Relaxed structures: Mg5Sc3

In Mg5Sc3, every Sc atom was replaced by Ti, Y or Zr. Each began in the structure of Mg5Sc3, and the atoms and the lattice relaxed within its symmetry.

Mg5Sc3 (I4/mmm), relaxed in vdW-DF2 (VASP):
{"group": "I4/mmm", "cell": {"a": 5.059, "c": 14.375}, "sites": [["Mg", "2b", 0, 0, 0.5], ["Mg", "8g", 0, 0.5, 0.1234], ["Sc", "2a", 0, 0, 0], ["Sc", "4e", 0, 0, 0.2535]]}

Mg5Sc3 (I4/mmm), relaxed in rev-vdW-DF2 (VASP):
{"group": "I4/mmm", "cell": {"a": 5.038, "c": 14.212}, "sites": [["Mg", "2b", 0, 0, 0.5], ["Mg", "8g", 0, 0.5, 0.1238], ["Sc", "2a", 0, 0, 0], ["Sc", "4e", 0, 0, 0.2532]]}

Mg5Sc3 (I4/mmm), relaxed in MS2 (VASP):
{"group": "I4/mmm", "cell": {"a": 5.062, "c": 14.16}, "sites": [["Mg", "2b", 0, 0, 0.5], ["Mg", "8g", 0, 0.5, 0.1239], ["Sc", "2a", 0, 0, 0], ["Sc", "4e", 0, 0, 0.2533]]}

Mg5Ti3 (I4/mmm), relaxed in PBEsol (our DFT code):
{"group": "I4/mmm", "cell": {"a": 4.131, "c": 18.104}, "sites": [["Mg", "2b", 0, 0, 0.5], ["Mg", "8g", 0, 0.5, 0.1264], ["Ti", "2a", 0, 0, 0], ["Ti", "4e", 0, 0, 0.2424]]}

Mg5Ti3 (I4/mmm), relaxed in vdW-DF2 (VASP):
{"group": "I4/mmm", "cell": {"a": 4.218, "c": 18.04}, "sites": [["Mg", "2b", 0, 0, 0.5], ["Mg", "8g", 0, 0.5, 0.126], ["Ti", "2a", 0, 0, 0], ["Ti", "4e", 0, 0, 0.2427]]}

Mg5Ti3 (I4/mmm), relaxed in rev-vdW-DF2 (VASP):
{"group": "I4/mmm", "cell": {"a": 4.155, "c": 18.072}, "sites": [["Mg", "2b", 0, 0, 0.5], ["Mg", "8g", 0, 0.5, 0.1263], ["Ti", "2a", 0, 0, 0], ["Ti", "4e", 0, 0, 0.2424]]}

Mg5Ti3 (I4/mmm), relaxed in MS2 (VASP):
{"group": "I4/mmm", "cell": {"a": 4.139, "c": 18.197}, "sites": [["Mg", "2b", 0, 0, 0.5], ["Mg", "8g", 0, 0.5, 0.1265], ["Ti", "2a", 0, 0, 0], ["Ti", "4e", 0, 0, 0.2423]]}

Mg5Y3 (I4/mmm), relaxed in vdW-DF2 (VASP):
{"group": "I4/mmm", "cell": {"a": 5.271, "c": 15.227}, "sites": [["Mg", "2b", 0, 0, 0.5], ["Mg", "8g", 0, 0.5, 0.119], ["Y", "2a", 0, 0, 0], ["Y", "4e", 0, 0, 0.2573]]}

Mg5Y3 (I4/mmm), relaxed in rev-vdW-DF2 (VASP):
{"group": "I4/mmm", "cell": {"a": 5.215, "c": 15.067}, "sites": [["Mg", "2b", 0, 0, 0.5], ["Mg", "8g", 0, 0.5, 0.1194], ["Y", "2a", 0, 0, 0], ["Y", "4e", 0, 0, 0.2572]]}

Mg5Y3 (I4/mmm), relaxed in MS2 (VASP):
{"group": "I4/mmm", "cell": {"a": 5.228, "c": 15.082}, "sites": [["Mg", "2b", 0, 0, 0.5], ["Mg", "8g", 0, 0.5, 0.1193], ["Y", "2a", 0, 0, 0], ["Y", "4e", 0, 0, 0.2571]]}

Mg5Zr3 (I4/mmm), unstable to distortion according to a learned potential, relaxed in vdW-DF2 (VASP):
{"group": "I4/mmm", "cell": {"a": 4.405, "c": 18.728}, "sites": [["Mg", "2b", 0, 0, 0.5], ["Mg", "8g", 0, 0.5, 0.1221], ["Zr", "2a", 0, 0, 0], ["Zr", "4e", 0, 0, 0.2403]]}

Mg5Zr3 (I4/mmm), unstable to distortion according to a learned potential, relaxed in rev-vdW-DF2 (VASP):
{"group": "I4/mmm", "cell": {"a": 4.323, "c": 18.655}, "sites": [["Mg", "2b", 0, 0, 0.5], ["Mg", "8g", 0, 0.5, 0.1225], ["Zr", "2a", 0, 0, 0], ["Zr", "4e", 0, 0, 0.2402]]}

Mg5Zr3 (I4/mmm), unstable to distortion according to a learned potential, relaxed in MS2 (VASP):
{"group": "I4/mmm", "cell": {"a": 4.33, "c": 18.66}, "sites": [["Mg", "2b", 0, 0, 0.5], ["Mg", "8g", 0, 0.5, 0.1229], ["Zr", "2a", 0, 0, 0], ["Zr", "4e", 0, 0, 0.24]]}

Mg5Y3 (I4/mmm), held on the lattice of Mg5Sc3, relaxed in vdW-DF2 (VASP):
{"group": "I4/mmm", "cell": {"a": 5.061, "c": 14.364}, "sites": [["Mg", "2b", 0, 0, 0.5], ["Mg", "8g", 0, 0.5, 0.1186], ["Y", "2a", 0, 0, 0], ["Y", "4e", 0, 0, 0.2595]]}

Mg5Y3 (I4/mmm), held on the lattice of Mg5Sc3, relaxed in rev-vdW-DF2 (VASP):
{"group": "I4/mmm", "cell": {"a": 5.039, "c": 14.209}, "sites": [["Mg", "2b", 0, 0, 0.5], ["Mg", "8g", 0, 0.5, 0.1194], ["Y", "2a", 0, 0, 0], ["Y", "4e", 0, 0, 0.259]]}

Mg5Y3 (I4/mmm), held on the lattice of Mg5Sc3, relaxed in MS2 (VASP):
{"group": "I4/mmm", "cell": {"a": 5.059, "c": 14.172}, "sites": [["Mg", "2b", 0, 0, 0.5], ["Mg", "8g", 0, 0.5, 0.1196], ["Y", "2a", 0, 0, 0], ["Y", "4e", 0, 0, 0.2593]]}
